HoEuPd3Ga5 (Cmc21)

The starting structure is that of Ho2Rh3Sn5 (Cmc21), with the Ho on one of its sites replaced by Eu, Sn replaced by Ga, and Rh replaced by Pd.

VASP relaxed the atoms and the lattice in PBE+U, with PBE PAW potentials (Ga_d, Pd, Eu, Ho_3), a 520 eV cutoff, Gaussian smearing of 0.1 eV, U = 6 eV on Eu f and 6×4×6 k-points along the computed cell's own vectors. The spins are collinear and spin–orbit coupling is left out, so no moment has an orbital part. An atom's moment is the part within a sphere round it, so the atoms' moments needn't add up to the cell's.

Computing times, on virtual CPUs of a shared server
Method | k-points | Work | Runs | Total CPU time
PBE+U (VASP) | 6×4×6 | 1 cell of 20 atoms, relaxed | 6 | 68 h
A total includes any relaxation, mostly from another method's geometry, and further runs for band edges, spin states, other properties or references, whose cells and meshes can differ.

The 4f electrons of Ho are frozen in the core, as in Ho³⁺, so no computed moment includes theirs. By Hund's rules the free ion has 10 μB, from spin and orbit together, and a crystal's field can lower that. The PBE+U formation energy is against the pure elements, each relaxed by the same method, and has no fitted corrections. In a test on known compounds, such values lay typically 0.05 eV per atom from measured enthalpies, and over 0.18 in one case of ten. It doesn't show whether the crystal is stable against other compounds.

The crystal is orthorhombic, Cmc21 (No. 36), with a = 4.378 Å, b = 25.477 Å, c = 6.846 Å. These and the sites are of the conventional cell, and the computed one has 20 atoms.

Element | Site | Position | Spin moment in PBE+U, without the 4f electrons of Ho (μB)
Ga | 4a | 0, 0.1257, 0.7205 | 0.00
Ga | 4a | 0, 0.2914, 0.0773 | 0.00
Ga | 4a | 0, 0.6084, 0.0763 | 0.00
Ga | 4a | 0, 0.0568, 0.4053 | 0.00
Ga | 4a | 0, 0.2894, 0.4814 | 0.00
Pd | 4a | 0, 0.0604, 0.0186 | 0.00
Pd | 4a | 0, 0.2257, 0.7824 | 0.00
Pd | 4a | 0, 0.6123, 0.4656 | 0.00
Eu | 4a | 0, 0.4832, 0.2301 | 6.72
Ho | 4a | 0, 0.1780, 0.2706 | 0.00

Net spin moment of the 20-atom cell, without the 4f electrons of Ho: PBE+U gives 14.23 μB
Formation energy: PBE+U gives −0.657 eV/atom
Volume: PBE+U gives 19.09 Å³ per atom

In PBE+U the state given has parallel spins, and no gap or one of under 0.1 eV. Its spins started with sizes of 7 μB on Eu. The crystal was relaxed from a start with parallel spins. No other order was tried, so the true one is left open. The relaxation kept the symmetry of the atoms and their starting spins. Any distortions of under 0.02 Å were then averaged out.